Crystal record: InGa2P2As (P1)

InGa2P2As was modelled from Ga3P2As (C222; itself made from GaP by substitution) by replacing 33.3% of the Ga by In in an ordered pattern.

HSE06: hybrid DFT (our DFT code), gave the structure
r2SCAN: meta-GGA DFT (our DFT code), relaxed for itself
PET-OMAD-S+D3(BJ): machine-learned potential, relaxed for itself

Computing times, on virtual CPUs of a shared Intel Xeon server
Method | k-points | One run
HSE06 (our DFT code) | 3×3×3 | 2.4 min on 2 CPUs
r2SCAN (our DFT code) | 5×5×4 | 4.1 min on 4 CPUs
r2SCAN+D3(BJ)-ATM (our DFT code) | 5×5×4 | 5.2 min on 6 CPUs
OFR2 (VASP) | 5×5×4 | not given
PET-OMAD-S+D3(BJ) | n/a | under 1 s on 1 CPU
One run is the wall time to compute the 12-atom cell from scratch, at fixed geometry with those k-points, plus any analysis of its bands, orbitals and charges, which differs between methods. Semilocal runs correct the energies, forces and stresses of HSE06 (our DFT code) for a coarse k-mesh, and a single run's time leaves them out.

The formation energy's elemental references include orthorhombic P. The HSE06 k-mesh is coarse, which can put its gap about 0.05 eV off.

Band gap (eV): HSE06 gives 1.66, r2SCAN gives 1.31
Formation energy (eV/atom): HSE06 gives −0.427, r2SCAN gives −0.441, PET-OMAD-S+D3(BJ) gives −0.260
Volume per atom (Å³): HSE06 gives 22.88, r2SCAN gives 22.78, PET-OMAD-S+D3(BJ) gives 21.94
Bulk modulus (GPa): PET-OMAD-S+D3(BJ) gives 74

In HSE06 the gap is direct. PBEsol in our DFT code disagrees on the band gap, giving 0.82 eV. The tight-binding model GFN1-xTB has no result, as it failed a test of convergence.

At 0 K, HSE06 finds no imaginary vibration at the zone centre. Its HSE06 energy of mixing from Ga3P2As and In3P2As in the C222 structure is +16 meV/atom.

The crystal is triclinic (P1). Its primitive cell in POSCAR format:
InGa2P2As
1.0
2.8519 -8.5021 -0.007
2.8378 8.4973 0.0046
-0.0024 0.0039 5.6769
P In Ga As
4 2 4 2
Direct
0.4858 0.4941 0.5168
0.0071 0.0154 0.9854
0.3501 0.6721 0.0147
0.6426 0.3123 0.9992
0.0015 0.4961 0.7607
0.8241 0.666 0.2481
0.3336 0.1736 0.7531
0.6634 0.8294 0.7535
0.5004 0.9981 0.2379
0.176 0.3361 0.2478
0.8277 0.1519 0.483
0.1878 0.8549 0.4999